Relaxed structures: Ga4AlP3Sb2

Films of Ga4AlP3Sb2 with (010) faces were cut to different thicknesses. Each has the bulk's composition, and bare surfaces. Indices refer to the conventional cell of the ordered crystal (Cm). The in-plane lattice was held at the bulk's, and all atoms relaxed.

Ga4AlP3Sb2 (Cm), relaxed in HSE06:
{"group": "Cm", "cell": {"a": 13.45, "b": 4.054, "c": 9.907, "beta": 119.57}, "sites": [["Al", "2a", 0.1143, 0.5, 0.4073], ["Ga", "2a", 0.2132, 0, 0.7993], ["Ga", "2a", 0.2812, 0.5, 0.1703], ["Ga", "2a", 0.3901, 0, 0.597], ["Ga", "2a", 0.4999, 0.5, 0.025], ["P", "2a", 0.0988, 0.5, 0.1573], ["P", "2a", 0.2004, 0, 0.5497], ["P", "2a", 0.3003, 0.5, 0.9433], ["Sb", "2a", 0.0051, 0, 0.763], ["Sb", "2a", 0.3966, 0, 0.3378]]}

Ga4AlP3Sb2 (Cm), relaxed in PBEsol:
{"group": "Cm", "cell": {"a": 13.388, "b": 4.04, "c": 9.863, "beta": 119.57}, "sites": [["Al", "2a", 0.1149, 0.5, 0.4078], ["Ga", "2a", 0.2138, 0, 0.7998], ["Ga", "2a", 0.2803, 0.5, 0.1691], ["Ga", "2a", 0.3902, 0, 0.5969], ["Ga", "2a", 0.4997, 0.5, 0.0256], ["P", "2a", 0.0985, 0.5, 0.1567], ["P", "2a", 0.2007, 0, 0.5505], ["P", "2a", 0.3002, 0.5, 0.9431], ["Sb", "2a", 0.0054, 0, 0.7635], ["Sb", "2a", 0.3962, 0, 0.3369]]}

The (010) surface of Ga4AlP3Sb2 (Cm), 4.0 Å film, relaxed in HSE06:
20
Lattice="12.1463 0.0007 0 -2.6674 9.5411 0 0 0 15.0202" pbc="T T F"
Sb 9.741 5.208 5.95
Sb 4.197 7.054 6.001
P 8.308 1.365 6.349
P 2.868 3.219 6.533
P -1.051 9.03 6.542
Ga 5.916 8.72 7.122
Ga 9.881 2.876 7.173
Ga 4.529 4.72 7.18
Al -0.758 6.831 7.248
Ga 3.097 1.072 7.435
Ga 7.836 5.843 7.585
Al 6.649 2.06 7.772
Ga 2.475 7.647 7.848
Ga 9.269 9.491 7.84
Ga 1.177 3.949 7.898
P 6.356 4.26 8.478
P 7.607 7.99 8.487
P 0.901 6.135 8.671
Sb -0.543 2.283 9.019
Sb 5.001 0.437 9.071

The (010) surface of Ga4AlP3Sb2 (Cm), 4.0 Å film, relaxed in PBEsol:
20
Lattice="12.0905 0 0 -2.6557 9.4989 0 0 0 15.0202" pbc="T T F"
Sb 9.694 5.181 5.947
Sb 4.182 7.015 6.005
P 8.277 1.353 6.325
P 2.862 3.209 6.527
P -1.037 8.992 6.518
Ga 5.883 8.684 7.135
Ga 9.826 2.863 7.183
Ga 4.509 4.702 7.208
Al -0.762 6.801 7.269
Ga 3.076 1.071 7.444
Ga 7.794 5.82 7.577
Al 6.611 2.051 7.751
Ga 2.453 7.613 7.837
Ga 9.226 9.452 7.812
Ga 1.166 3.934 7.885
P 6.336 4.242 8.502
P 7.58 7.958 8.493
P 0.904 6.103 8.695
Sb -0.535 2.266 9.015
Sb 4.977 0.431 9.073

The (010) surface of Ga4AlP3Sb2 (Cm), 4.0 Å film, relaxed in r2SCAN:
20
Lattice="12.1323 0.0009 0 -2.6641 9.53 0 0 0 15.0202" pbc="T T F"
Sb 9.73 5.198 5.949
Sb 4.187 7.046 6.003
P 8.302 1.359 6.353
P 2.867 3.215 6.55
P -1.047 9.026 6.553
Ga 5.909 8.708 7.119
Ga 9.869 2.87 7.17
Ga 4.521 4.72 7.185
Al -0.757 6.824 7.25
Ga 3.094 1.072 7.444
Ga 7.828 5.837 7.577
Al 6.641 2.059 7.77
Ga 9.255 9.486 7.836
Ga 1.174 3.942 7.901
Ga 2.47 7.635 7.85
P 6.351 4.261 8.467
P 7.601 7.98 8.47
P 0.904 6.123 8.667
Sb -0.547 2.281 9.017
Sb 4.996 0.433 9.072

The (010) surface of Ga4AlP3Sb2 (Cm), 6.1 Å film, relaxed in HSE06:
30
Lattice="12.1463 0.0007 0 -2.6674 9.5411 0 0 0 17.0404" pbc="T T F"
Sb 9.348 5.39 6.101
Sb 4.119 7.082 6.098
P 8.098 1.407 6.391
P 2.705 3.366 6.399
P -1.301 9.033 6.388
Ga 9.812 2.91 6.784
Ga 2.999 1.094 6.868
Ga 4.608 4.631 6.896
Al -0.731 6.841 6.915
Ga 6.004 8.744 6.915
Sb 4.923 0.429 8.52
Al 7.123 1.913 8.52
Sb -0.473 2.282 8.52
Ga 1.662 3.838 8.52
P 6.282 4.176 8.52
Ga 8.149 5.729 8.52
P 0.89 6.146 8.52
Ga 2.934 7.415 8.52
P 7.629 8.082 8.52
Ga -2.408 9.278 8.52
Ga 4.608 4.631 10.145
Al -0.731 6.841 10.126
Ga 6.004 8.744 10.125
Ga 2.999 1.094 10.172
Ga 9.812 2.91 10.256
P 8.098 1.407 10.65
P 2.705 3.366 10.641
P -1.301 9.033 10.653
Sb 9.348 5.39 10.939
Sb 4.119 7.082 10.943

The (010) surface of Ga4AlP3Sb2 (Cm), 6.1 Å film, relaxed in PBEsol:
30
Lattice="12.0905 0 0 -2.6557 9.4989 0 0 0 17.0404" pbc="T T F"
Sb 9.285 5.369 6.109
Sb 4.099 7.055 6.1
P 8.055 1.396 6.376
P 2.68 3.36 6.392
P -1.305 8.998 6.376
Ga 9.756 2.899 6.808
Ga 2.974 1.097 6.888
Ga 4.58 4.612 6.912
Al -0.733 6.81 6.936
Ga 5.977 8.707 6.935
Sb 4.907 0.426 8.52
Al 7.119 1.902 8.52
Sb -0.46 2.263 8.52
Ga 1.676 3.818 8.52
P 6.255 4.156 8.52
Ga 8.111 5.697 8.52
P 0.908 6.112 8.52
Ga 2.946 7.372 8.52
P 7.609 8.043 8.52
Ga -2.369 9.217 8.52
Ga 4.58 4.612 10.128
Al -0.733 6.81 10.105
Ga 5.977 8.707 10.105
Ga 2.974 1.097 10.152
Ga 9.756 2.899 10.233
P 2.68 3.36 10.648
P 8.055 1.396 10.665
P -1.305 8.998 10.664
Sb 9.285 5.369 10.932
Sb 4.099 7.055 10.941

The (010) surface of Ga4AlP3Sb2 (Cm), 6.1 Å film, relaxed in r2SCAN:
30
Lattice="12.1323 0.0009 0 -2.6641 9.53 0 0 0 17.0404" pbc="T T F"
Sb 9.331 5.38 6.1
Sb 4.118 7.074 6.099
P 8.094 1.4 6.392
P 2.703 3.362 6.404
P -1.299 9.028 6.39
Ga 9.796 2.905 6.783
Ga 2.992 1.095 6.871
Ga 4.602 4.626 6.898
Al -0.728 6.832 6.91
Ga 6.002 8.732 6.919
Sb 4.915 0.428 8.52
Al 7.118 1.912 8.52
Sb -0.478 2.284 8.52
Ga 1.66 3.833 8.52
P 6.272 4.175 8.52
Ga 8.137 5.723 8.52
P 0.892 6.137 8.52
Ga 2.932 7.405 8.52
P 7.625 8.073 8.52
Ga -2.403 9.272 8.52
Ga 4.602 4.626 10.143
Al -0.728 6.832 10.131
Ga 6.002 8.732 10.121
Ga 2.992 1.095 10.169
Ga 9.796 2.905 10.257
P 8.094 1.4 10.649
P 2.703 3.362 10.637
P -1.299 9.028 10.65
Sb 9.331 5.38 10.94
Sb 4.118 7.074 10.941

The (010) surface of Ga4AlP3Sb2 (Cm), 8.1 Å film, relaxed in HSE06:
40
Lattice="12.1463 0.0007 0 -2.6674 9.5411 0 0 0 19.0606" pbc="T T F"
Sb 9.334 5.374 6.023
Sb 4.172 7.078 6.018
P 8.094 1.41 6.425
P 2.672 3.389 6.412
P -1.3 9.033 6.404
Ga 9.782 2.933 6.873
Ga 2.945 1.134 6.962
Ga 4.544 4.661 7.002
Al -0.825 6.838 7.009
Ga 5.951 8.756 7.036
Ga 8.041 5.747 8.346
Ga 2.787 7.487 8.264
Ga -2.485 9.3 8.44
Al 7.058 1.95 8.474
Ga 1.584 3.873 8.464
P 0.832 6.165 8.541
Sb 4.845 0.482 8.576
Sb -0.523 2.289 8.591
P 6.22 4.192 8.581
P 7.582 8.096 8.588
P 8.239 1.394 10.519
P 2.843 3.325 10.473
Sb 9.585 5.252 10.484
Sb 4.216 7.059 10.47
P -1.187 8.963 10.479
Ga 4.922 4.53 10.62
Al -0.349 6.721 10.586
Ga 6.323 8.644 10.597
Ga 3.302 0.977 10.714
Ga 10.193 2.717 10.796
Ga 1.211 3.986 12.024
Al 6.582 2.068 12.052
Ga 7.685 5.905 12.099
Ga 9.283 9.432 12.058
Ga 2.376 7.703 12.188
P 0.687 6.18 12.635
P 7.412 8.16 12.649
P 6.106 4.263 12.656
Sb 4.594 0.603 13.038
Sb -0.568 2.307 13.043

The (010) surface of Ga4AlP3Sb2 (Cm), 8.1 Å film, relaxed in PBEsol:
40
Lattice="12.0905 0 0 -2.6557 9.4989 0 0 0 19.0606" pbc="T T F"
Sb 9.262 5.356 6.039
Sb 4.158 7.044 6.021
P 8.057 1.398 6.412
P 2.651 3.383 6.414
P -1.301 9 6.395
Ga 9.726 2.926 6.9
Ga 2.921 1.136 6.984
Ga 4.516 4.642 7.03
Al -0.838 6.809 7.042
Ga 5.92 8.717 7.059
Ga 2.785 7.448 8.262
Ga 7.997 5.72 8.365
Ga -2.465 9.249 8.437
Al 7.049 1.941 8.475
Ga 1.588 3.855 8.473
P 0.842 6.132 8.546
Sb 4.832 0.479 8.577
Sb -0.515 2.275 8.598
P 6.193 4.171 8.596
P 7.554 8.058 8.595
P 8.215 1.382 10.514
P 2.837 3.309 10.465
Sb 9.549 5.228 10.483
Sb 4.202 7.024 10.462
P -1.181 8.921 10.464
Ga 4.908 4.5 10.624
Al -0.324 6.691 10.586
Ga 6.305 8.605 10.587
Ga 3.28 0.971 10.696
Ga 10.159 2.698 10.799
Al 6.535 2.059 12.019
Ga 1.202 3.967 12.001
Ga 9.233 9.392 12.031
Ga 7.638 5.886 12.076
Ga 2.353 7.676 12.161
P 0.684 6.147 12.649
P 7.368 8.133 12.646
P 6.072 4.251 12.665
Sb 4.544 0.606 13.021
Sb -0.559 2.295 13.04

The (010) surface of Ga4AlP3Sb2 (Cm), 8.1 Å film, relaxed in r2SCAN:
40
Lattice="12.1323 0.0009 0 -2.6641 9.53 0 0 0 19.0606" pbc="T T F"
Sb 9.31 5.366 6.031
Sb 4.168 7.071 6.024
P 8.092 1.403 6.43
P 2.67 3.387 6.423
P -1.301 9.03 6.409
Ga 9.769 2.928 6.871
Ga 2.938 1.135 6.961
Ga 4.54 4.657 7.003
Al -0.821 6.831 6.996
Ga 5.95 8.743 7.037
Ga 2.785 7.473 8.273
Ga 8.03 5.741 8.36
Ga -2.482 9.29 8.444
Al 7.052 1.949 8.477
Ga 1.583 3.87 8.47
P 0.831 6.157 8.535
Sb 4.839 0.478 8.565
Sb -0.523 2.287 8.583
P 6.211 4.19 8.58
P 7.576 8.087 8.587
P 8.23 1.392 10.525
P 2.841 3.322 10.474
Sb 9.573 5.243 10.496
Sb 4.211 7.052 10.478
P -1.187 8.955 10.481
Ga 4.916 4.525 10.617
Al -0.346 6.714 10.584
Ga 6.317 8.636 10.591
Ga 3.296 0.976 10.7
Ga 10.183 2.709 10.788
Ga 1.216 3.978 12.024
Al 6.578 2.066 12.064
Ga 7.673 5.9 12.099
Ga 9.274 9.422 12.058
Ga 2.37 7.693 12.19
P 0.693 6.167 12.63
P 7.404 8.152 12.638
P 6.097 4.265 12.651
Sb 4.576 0.601 13.029
Sb -0.566 2.306 13.037
